Hexagonal CaAg2In from first principles

The starting structure is a calculated one from the Alexandria database (agm002259961).

Our DFT code relaxed the cell in r2SCAN, with our DFT code's soft PAW datasets, plane waves to 500 eV, Gaussian smearing of 0.1 eV. A copy was also relaxed with PBEsol (our DFT code) and the machine-learned potential SevenNet-l3i5.

Computing times, on virtual CPUs of a shared Intel Xeon server
Method | k-points | One run
r2SCAN (our DFT code) | 9×9×4 | 92 s on 1 CPU
r2SCAN (VASP) | 9×9×4 | not given
PBEsol (our DFT code) | 9×9×4 | 48 s on 1 CPU
r2SCAN+D4 (our DFT code) | 9×9×4 | 38 s on 1 CPU
HSE06 (our DFT code) | 9×9×4 | 1.8 min on 8 CPUs
SevenNet-l3i5 | n/a | under 1 s on 1 CPU
One run is the wall time to compute the 8-atom cell from scratch, at fixed geometry with those k-points, plus any analysis of its bands, orbitals and charges, which differs between methods.

The density of states is a broadened average over interpolated bands, and can be 20% or more from the value at the Fermi level itself.

The crystal is hexagonal (P63/mmc). Its primitive cell in extended XYZ format, in Å:
8
Lattice="4.7914 0 0 -2.3957 4.1495 0 0 0 9.1288" pbc="T T T"
Ca 0 2.766 2.282
Ca 2.396 1.383 6.847
Ag 0 2.766 5.36
Ag 2.396 1.383 3.768
Ag 2.396 1.383 0.796
Ag 0 2.766 8.333
In 0 0 0
In 0 0 4.564

Property | Method and value
Formation energy (eV/atom) | r2SCAN gives −0.327, PBEsol gives −0.321, SevenNet-l3i5 gives −0.330
Volume per atom (Å³) | r2SCAN gives 22.69, PBEsol gives 21.98, SevenNet-l3i5 gives 23.70
Bulk modulus (GPa) | PBEsol gives 64, SevenNet-l3i5 gives 51
Density of states at E_F (states/eV per atom) | r2SCAN gives 0.40, PBEsol gives 0.42
Shear modulus (GPa) | PBEsol gives 27, SevenNet-l3i5 gives 19
Debye temperature from elasticity (K) | PBEsol gives 232, SevenNet-l3i5 gives 199
Highest phonon at Γ (cm⁻¹) | PBEsol gives 200, SevenNet-l3i5 gives 177

It has no band gap in r2SCAN. It has none in HSE06 either.

At 0 K, PBEsol finds no imaginary vibration at the zone centre.